Computed properties of HfPtSi (P-62m)

This crystal was built from HfPtSi (F-43m) by relaxing it anew from a structure of space group P-62m.

Method
The geometry is from r2SCAN (VASP, 450 eV cutoff) under symmetry constraints. Values from PBEsol (VASP) and the machine-learned potential MACE-MPA-0 follow a separate relaxation.

Computing times, on virtual CPUs of a shared Intel Xeon server
Method | k-points | One run
r2SCAN (VASP) | 4×4×6 | not given
r2SCAN (GPAW) | 4×4×6 | 2.6 min on 2 CPUs
PBEsol (VASP) | 4×4×6 | not given
TPSS (Quantum ESPRESSO) | 4×4×6 | not given
TASK (GPAW) | 4×4×6 | 88 s on 2 CPUs
HSE06 (VASP) | 2×2×3 | not given
MACE-MPA-0 | n/a | under 1 s on 1 CPU
One run is the wall time to compute the 9-atom cell from scratch, at fixed geometry with those k-points, plus any analysis of its bands, orbitals and charges, which differs between methods.

Properties
Property | Method and value
Formation energy (eV/atom) | r2SCAN gives −1.115, PBEsol gives −1.117, MACE-MPA-0 gives −1.035
Volume per atom (Å³) | r2SCAN gives 16.05, PBEsol gives 15.83, MACE-MPA-0 gives 16.25
Bulk modulus (GPa) | PBEsol gives 205, MACE-MPA-0 gives 191
Shear modulus (GPa) | PBEsol gives 90, MACE-MPA-0 gives 72
Debye temperature from elasticity (K) | PBEsol gives 335, MACE-MPA-0 gives 303
Highest TO phonon at Γ (cm⁻¹) | r2SCAN gives 385, PBEsol gives 382, MACE-MPA-0 gives 372

It has no band gap in r2SCAN.

Experiment
A sample of this composition has been made, with a cell that fits Pnma (quoted by Ackerbauer, 2009).

Stability
At 0 K, r2SCAN finds no imaginary vibration at the zone centre. In r2SCAN another structure, of space group F-43m, lies 18 meV/atom lower.

Structure
The crystal is hexagonal (P-62m). Its primitive cell in fractional coordinates:
a, b, c = 6.547, 6.547, 3.892 Å; α, β, γ = 90°, 90°, 120°
Si 0 0 0
Si 0.3333 0.6667 0.5
Si 0.6667 0.3333 0.5
Hf 0.4146 0 0
Hf 0.5854 0.5854 0
Hf 0 0.4146 0
Pt 0.7392 0 0.5
Pt 0.2608 0.2608 0.5
Pt 0 0.7392 0.5